Relaxed structures: Y4Co4Ga

In Y4Co4Ga, every Co atom was replaced by Ni, Ru or Pt. Each began in the structure of Y4Co4Ga, and the atoms and the lattice relaxed within its symmetry.

Y4Co4Ga (C2/m), relaxed in r2SCAN (our DFT code):
{"group": "C2/m", "cell": {"a": 10.096, "b": 4.08, "c": 8.839, "beta": 110.57}, "sites": [["Co", "4i", 0.0365, 0.5, 0.8534], ["Co", "4i", 0.0851, 0.5, 0.6219], ["Ga", "2a", 0, 0, 0], ["Y", "4i", 0.1092, 0, 0.3835], ["Y", "4i", 0.2466, 0, 0.8402]]}

Y4Co4Ga (C2/m), relaxed in LDA (VASP):
{"group": "C2/m", "cell": {"a": 9.927, "b": 3.955, "c": 8.637, "beta": 110.78}, "sites": [["Co", "4i", 0.0374, 0.5, 0.8559], ["Co", "4i", 0.0932, 0.5, 0.6196], ["Ga", "2a", 0, 0, 0], ["Y", "4i", 0.1089, 0, 0.3848], ["Y", "4i", 0.246, 0, 0.8387]]}

Y4Co4Ga (C2/m), relaxed in r2SCAN+rVV10 (our DFT code):
{"group": "C2/m", "cell": {"a": 10.049, "b": 4.066, "c": 8.798, "beta": 110.53}, "sites": [["Co", "4i", 0.0366, 0.5, 0.8537], ["Co", "4i", 0.0863, 0.5, 0.6215], ["Ga", "2a", 0, 0, 0], ["Y", "4i", 0.1098, 0, 0.3839], ["Y", "4i", 0.2466, 0, 0.8401]]}

Y4Co4Ga (C2/m), relaxed in MS-PBEl (VASP):
{"group": "C2/m", "cell": {"a": 10.165, "b": 4.047, "c": 8.873, "beta": 110.8}, "sites": [["Co", "4i", 0.0366, 0.5, 0.8554], ["Co", "4i", 0.0884, 0.5, 0.6218], ["Ga", "2a", 0, 0, 0], ["Y", "4i", 0.1077, 0, 0.3839], ["Y", "4i", 0.2462, 0, 0.8393]]}

Y4Co4Ga (C2/m), relaxed in HSE03 (our DFT code) (doubtful: it relaxed to a cell whose proportions differ from the given one's by over 8%):
{"group": "C2/m", "cell": {"a": 10.568, "b": 3.913, "c": 8.973, "beta": 114.31}, "sites": [["Co", "4i", 0.0364, 0.5, 0.8619], ["Co", "4i", 0.0928, 0.5, 0.6179], ["Ga", "2a", 0, 0, 0], ["Y", "4i", 0.1021, 0, 0.3813], ["Y", "4i", 0.2454, 0, 0.8355]]}

Y4Co4Ga (C2/m), relaxed in HSE06 (our DFT code) (doubtful: it relaxed to a cell whose proportions differ from the given one's by over 8%):
{"group": "C2/m", "cell": {"a": 10.651, "b": 3.901, "c": 8.962, "beta": 114.86}, "sites": [["Co", "4i", 0.0362, 0.5, 0.862], ["Co", "4i", 0.093, 0.5, 0.6181], ["Ga", "2a", 0, 0, 0], ["Y", "4i", 0.1016, 0, 0.381], ["Y", "4i", 0.2457, 0, 0.8348]]}

Y4Ni4Ga (C2/m), relaxed in PBEsol (our DFT code):
{"group": "C2/m", "cell": {"a": 9.833, "b": 3.994, "c": 9.004, "beta": 108.69}, "sites": [["Ga", "2a", 0, 0, 0], ["Ni", "4i", 0.037, 0.5, 0.8625], ["Ni", "4i", 0.1001, 0.5, 0.6212], ["Y", "4i", 0.1073, 0, 0.3822], ["Y", "4i", 0.241, 0, 0.8411]]}

Y4Ni4Ga (C2/m), relaxed in r2SCAN+rVV10 (our DFT code):
{"group": "C2/m", "cell": {"a": 9.863, "b": 4.048, "c": 9.018, "beta": 108.62}, "sites": [["Ga", "2a", 0, 0, 0], ["Ni", "4i", 0.0368, 0.5, 0.8645], ["Ni", "4i", 0.0982, 0.5, 0.6215], ["Y", "4i", 0.1075, 0, 0.3812], ["Y", "4i", 0.2405, 0, 0.8408]]}

Y4Ru4Ga (C2/m), relaxed in PBEsol (our DFT code):
{"group": "C2/m", "cell": {"a": 10.119, "b": 4.221, "c": 9.216, "beta": 109.46}, "sites": [["Ga", "2a", 0, 0, 0], ["Ru", "4i", 0.0387, 0.5, 0.8604], ["Ru", "4i", 0.0898, 0.5, 0.6231], ["Y", "4i", 0.1127, 0, 0.3851], ["Y", "4i", 0.2452, 0, 0.8394]]}

Y4Ru4Ga (C2/m), relaxed in r2SCAN+rVV10 (our DFT code):
{"group": "C2/m", "cell": {"a": 10.169, "b": 4.287, "c": 9.231, "beta": 109.42}, "sites": [["Ga", "2a", 0, 0, 0], ["Ru", "4i", 0.0365, 0.5, 0.8617], ["Ru", "4i", 0.0854, 0.5, 0.6248], ["Y", "4i", 0.1139, 0, 0.3846], ["Y", "4i", 0.2427, 0, 0.8384]]}

Y4Ru4Ga (C2/m), relaxed in HSE06 (our DFT code):
{"group": "C2/m", "cell": {"a": 10.178, "b": 4.341, "c": 9.202, "beta": 109.37}, "sites": [["Ga", "2a", 0, 0, 0], ["Ru", "4i", 0.034, 0.5, 0.8631], ["Ru", "4i", 0.0804, 0.5, 0.6264], ["Y", "4i", 0.1142, 0, 0.3845], ["Y", "4i", 0.2391, 0, 0.8365]]}

Y4Pt4Ga (C2/m), relaxed in PBEsol (our DFT code):
{"group": "C2/m", "cell": {"a": 10.342, "b": 3.942, "c": 9.89, "beta": 110.04}, "sites": [["Ga", "2a", 0, 0, 0], ["Pt", "4i", 0.0373, 0.5, 0.8587], ["Pt", "4i", 0.1234, 0.5, 0.6194], ["Y", "4i", 0.1051, 0, 0.3885], ["Y", "4i", 0.243, 0, 0.8382]]}

Y4Pt4Ga (C2/m), relaxed in LDA (VASP):
{"group": "C2/m", "cell": {"a": 10.26, "b": 3.913, "c": 9.813, "beta": 110.11}, "sites": [["Ga", "2a", 0, 0, 0], ["Pt", "4i", 0.0376, 0.5, 0.8583], ["Pt", "4i", 0.1242, 0.5, 0.619], ["Y", "4i", 0.1048, 0, 0.3885], ["Y", "4i", 0.2436, 0, 0.8386]]}

Y4Pt4Ga (C2/m), relaxed in r2SCAN+rVV10 (our DFT code):
{"group": "C2/m", "cell": {"a": 10.4, "b": 3.938, "c": 9.995, "beta": 110.03}, "sites": [["Ga", "2a", 0, 0, 0], ["Pt", "4i", 0.0365, 0.5, 0.8597], ["Pt", "4i", 0.1239, 0.5, 0.6194], ["Y", "4i", 0.105, 0, 0.3885], ["Y", "4i", 0.2414, 0, 0.8373]]}

Y4Pt4Ga (C2/m), relaxed in MS-PBEl (VASP):
{"group": "C2/m", "cell": {"a": 10.437, "b": 3.994, "c": 9.912, "beta": 109.7}, "sites": [["Ga", "2a", 0, 0, 0], ["Pt", "4i", 0.0368, 0.5, 0.8619], ["Pt", "4i", 0.12, 0.5, 0.6206], ["Y", "4i", 0.106, 0, 0.388], ["Y", "4i", 0.2405, 0, 0.837]]}

Y4Pt4Ga (C2/m), relaxed in HSE03 (our DFT code):
{"group": "C2/m", "cell": {"a": 10.392, "b": 3.948, "c": 10.115, "beta": 109.5}, "sites": [["Ga", "2a", 0, 0, 0], ["Pt", "4i", 0.0351, 0.5, 0.861], ["Pt", "4i", 0.1217, 0.5, 0.6205], ["Y", "4i", 0.1057, 0, 0.3891], ["Y", "4i", 0.239, 0, 0.836]]}

Y4Pt4Ga (C2/m), relaxed in HSE06 (our DFT code):
{"group": "C2/m", "cell": {"a": 10.355, "b": 3.942, "c": 10.146, "beta": 109.26}, "sites": [["Ga", "2a", 0, 0, 0], ["Pt", "4i", 0.0344, 0.5, 0.8617], ["Pt", "4i", 0.1208, 0.5, 0.6209], ["Y", "4i", 0.1062, 0, 0.3893], ["Y", "4i", 0.2378, 0, 0.8355]]}

Y4Ru4Ga (C2/m), held on the lattice of Y4Co4Ga, relaxed in r2SCAN (our DFT code):
{"group": "C2/m", "cell": {"a": 10.095, "b": 4.08, "c": 8.837, "beta": 110.57}, "sites": [["Ga", "2a", 0, 0, 0], ["Ru", "4i", 0.0404, 0.5, 0.8582], ["Ru", "4i", 0.1089, 0.5, 0.6182], ["Y", "4i", 0.1107, 0, 0.387], ["Y", "4i", 0.2477, 0, 0.8378]]}

Y4Ru4Ga (C2/m), held on the lattice of Y4Co4Ga, relaxed in PBEsol (our DFT code):
{"group": "C2/m", "cell": {"a": 10.024, "b": 4.012, "c": 8.745, "beta": 110.56}, "sites": [["Ga", "2a", 0, 0, 0], ["Ru", "4i", 0.0406, 0.5, 0.8564], ["Ru", "4i", 0.1139, 0.5, 0.6152], ["Y", "4i", 0.1094, 0, 0.3864], ["Y", "4i", 0.2486, 0, 0.8375]]}

Y4Ru4Ga (C2/m), held on the lattice of Y4Co4Ga, relaxed in r2SCAN+rVV10 (our DFT code):
{"group": "C2/m", "cell": {"a": 10.048, "b": 4.066, "c": 8.798, "beta": 110.53}, "sites": [["Ga", "2a", 0, 0, 0], ["Ru", "4i", 0.0405, 0.5, 0.8577], ["Ru", "4i", 0.1108, 0.5, 0.6173], ["Y", "4i", 0.1103, 0, 0.3869], ["Y", "4i", 0.248, 0, 0.8378]]}

Y4Ru4Ga (C2/m), held on the lattice of Y4Co4Ga, relaxed in HSE06 (our DFT code) (doubtful: it relaxed to a cell whose proportions differ from the given one's by over 8%):
{"group": "C2/m", "cell": {"a": 10.662, "b": 3.898, "c": 8.974, "beta": 114.96}, "sites": [["Ga", "2a", 0, 0, 0], ["Ru", "4i", 0.0435, 0.5, 0.8592], ["Ru", "4i", 0.1163, 0.5, 0.6124], ["Y", "4i", 0.1064, 0, 0.3865], ["Y", "4i", 0.2486, 0, 0.8347]]}
